Relaxed structures: Li2CdGeS4

Films of Li2CdGeS4 were cut with (010) or (110) faces. Each has the bulk's composition, and bare surfaces. The in-plane lattice was held at the bulk's, and all atoms relaxed.

The (010) surface of Li2CdGeS4 (Pmn21), 13.6 Å film, relaxed in HSE06:
32
Lattice="6.4062 0 0 0 7.7778 0 0 0 24.365" pbc="T T F"
S 5.662 1.786 6.388
S 5.662 5.992 6.388
Li 3.339 1.926 6.817
Li 3.339 5.852 6.817
S 2.184 0 7.447
Ge 6.348 0 7.5
Cd 6.315 3.889 7.681
S 2.5 3.889 7.853
S 5.705 0 9.638
Cd 3.152 0 9.799
Ge 3.176 3.889 9.973
S 5.389 3.889 10.059
Li 6.36 1.906 10.982
S 2.393 2.11 11.047
S 2.393 5.667 11.047
Li 6.36 5.872 10.982
S 5.596 1.778 13.318
S 5.596 5.999 13.318
Li 3.157 1.983 13.383
Li 3.157 5.795 13.383
S 2.186 0 14.306
Ge 6.379 0 14.392
Cd 6.355 3.889 14.566
S 2.501 3.889 14.727
S 5.703 0 16.512
Cd 3.112 0 16.684
Ge 3.145 3.889 16.865
S 5.387 3.889 16.918
Li 0.136 1.963 17.548
Li 0.136 5.815 17.548
S 2.459 2.103 17.977
S 2.459 5.675 17.977

The (010) surface of Li2CdGeS4 (Pmn21), 13.6 Å film, relaxed in PBEsol:
32
Lattice="6.3635 0 0 0 7.7128 0 0 0 24.365" pbc="T T F"
S 5.639 1.787 6.392
S 5.639 5.926 6.392
Li 3.326 1.918 6.844
Li 3.326 5.795 6.844
S 2.187 0 7.487
Ge 6.303 0 7.527
Cd 6.258 3.856 7.715
S 2.46 3.856 7.871
S 5.652 0 9.666
Cd 3.125 0 9.821
Ge 3.148 3.856 9.989
S 5.368 3.856 10.074
Li 6.321 1.883 10.983
Li 6.321 5.829 10.983
S 2.368 2.077 11.076
S 2.368 5.636 11.076
S 5.55 1.779 13.289
S 5.55 5.933 13.289
Li 3.139 1.973 13.382
Li 3.139 5.74 13.382
S 2.186 0 14.291
Ge 6.33 0 14.376
Cd 6.307 3.856 14.544
S 2.47 3.856 14.699
S 5.642 0 16.494
Cd 3.076 0 16.65
Ge 3.121 3.856 16.838
S 5.369 3.856 16.878
Li 0.144 1.938 17.521
Li 0.144 5.774 17.521
S 2.458 2.069 17.973
S 2.458 5.643 17.973

The (010) surface of Li2CdGeS4 (Pmn21), 13.6 Å film, relaxed in r2SCAN:
32
Lattice="6.4037 0 0 0 7.7776 0 0 0 24.365" pbc="T T F"
S 5.668 1.79 6.39
S 5.668 5.988 6.39
Li 3.332 1.929 6.799
Li 3.332 5.849 6.799
S 2.188 0 7.454
Ge 6.347 0 7.502
Cd 6.309 3.889 7.699
S 2.498 3.889 7.856
S 5.703 0 9.643
Cd 3.151 0 9.806
Ge 3.174 3.889 9.976
S 5.388 3.889 10.074
Li 6.359 1.901 10.986
Li 6.359 5.876 10.986
S 2.388 2.111 11.052
S 2.388 5.667 11.052
S 5.589 1.778 13.313
S 5.589 6 13.313
Li 3.157 1.988 13.379
Li 3.157 5.79 13.379
S 2.186 0 14.291
Ge 6.376 0 14.389
Cd 6.353 3.889 14.559
S 2.501 3.889 14.722
S 5.7 0 16.509
Cd 3.108 0 16.666
Ge 3.145 3.889 16.863
S 5.389 3.889 16.911
Li 0.131 1.96 17.566
Li 0.131 5.818 17.566
S 2.466 2.099 17.975
S 2.466 5.679 17.975

The (110) surface of Li2CdGeS4 (Pmn21), 10.2 Å film, relaxed in HSE06:
32
Lattice="10.3738 0 0 0 6.4062 0 0 0 22.1788" pbc="T T F"
S 9.218 2.538 6.423
S 6.557 5.629 6.897
Cd 8.841 0.176 7.046
Li 7.063 3.294 7.058
S 2.254 2.442 7.653
Li 2.37 0.114 7.828
Ge 0.247 3.12 8.056
S 0.314 5.376 8.154
S 5.913 2.172 8.798
Ge 5.993 6.355 8.918
S 3.969 5.57 9.335
Li 3.761 3.118 9.373
S 9.88 2.372 10.045
Li 9.852 6.321 10.258
Cd 7.494 3.154 10.525
S 7.46 5.714 10.458
S 3.274 2.511 11.721
Cd 3.241 6.357 11.654
Li 0.883 3.118 11.921
S 0.855 5.575 12.134
S 6.766 2.367 12.844
Li 6.974 6.321 12.806
Ge 4.742 3.152 13.261
S 4.821 5.375 13.381
S 0.047 2.172 14.025
Ge 0.114 6.323 14.123
Li 8.365 3.317 14.351
S 8.481 5.646 14.526
Li 3.672 0.091 15.121
Cd 1.893 3.379 15.133
S 4.177 2.426 15.282
S 1.516 5.741 15.756

The (110) surface of Li2CdGeS4 (Pmn21), 10.2 Å film, relaxed in PBEsol:
32
Lattice="10.293 0 0 0 6.3635 0 0 0 22.1788" pbc="T T F"
S 9.139 2.509 6.426
S 6.482 5.602 6.906
Cd 8.747 0.187 7.127
Li 7.005 3.276 7.088
S 2.266 2.442 7.651
Li 2.375 0.112 7.797
Ge 0.248 3.095 8.063
S 0.324 5.357 8.164
S 5.849 2.177 8.825
Ge 5.935 6.31 8.943
Li 3.713 3.09 9.413
S 3.908 5.519 9.359
S 9.801 2.34 10.058
Li 9.792 6.272 10.255
Cd 7.441 3.131 10.52
S 7.43 5.665 10.462
S 3.221 2.483 11.716
Cd 3.21 6.313 11.658
Li 0.859 3.09 11.924
S 0.85 5.522 12.121
S 6.743 2.338 12.819
Li 6.938 6.271 12.766
Ge 4.716 3.128 13.235
S 4.802 5.359 13.353
S 0.034 2.175 14.015
Ge 0.11 6.277 14.116
Li 8.276 3.294 14.381
S 8.385 5.624 14.528
Li 3.646 0.094 15.091
Cd 1.904 3.368 15.052
S 4.169 2.42 15.273
S 1.512 5.691 15.753

The (110) surface of Li2CdGeS4 (Pmn21), 10.2 Å film, relaxed in r2SCAN:
32
Lattice="10.3656 0 0 0 6.4037 0 0 0 22.1788" pbc="T T F"
S 9.209 2.537 6.419
S 6.54 5.635 6.896
Li 7.038 3.289 7.038
Cd 8.825 0.185 7.088
S 2.258 2.442 7.651
Li 2.387 0.101 7.787
Ge 0.251 3.118 8.05
S 0.325 5.375 8.157
S 5.904 2.176 8.803
Ge 5.983 6.355 8.923
S 3.961 5.565 9.341
Li 3.753 3.116 9.386
S 9.875 2.362 10.041
Li 9.855 6.315 10.261
Cd 7.495 3.156 10.522
S 7.464 5.716 10.453
S 3.262 2.514 11.725
Cd 3.231 6.358 11.657
Li 0.871 3.113 11.917
S 0.852 5.564 12.138
S 6.765 2.363 12.837
Li 6.973 6.318 12.793
Ge 4.744 3.153 13.256
S 4.822 5.378 13.376
S 0.036 2.173 14.022
Ge 0.11 6.32 14.129
Li 8.339 3.302 14.392
S 8.468 5.644 14.528
Li 3.688 0.088 15.14
Cd 1.901 3.387 15.091
S 4.186 2.433 15.283
S 1.517 5.739 15.76
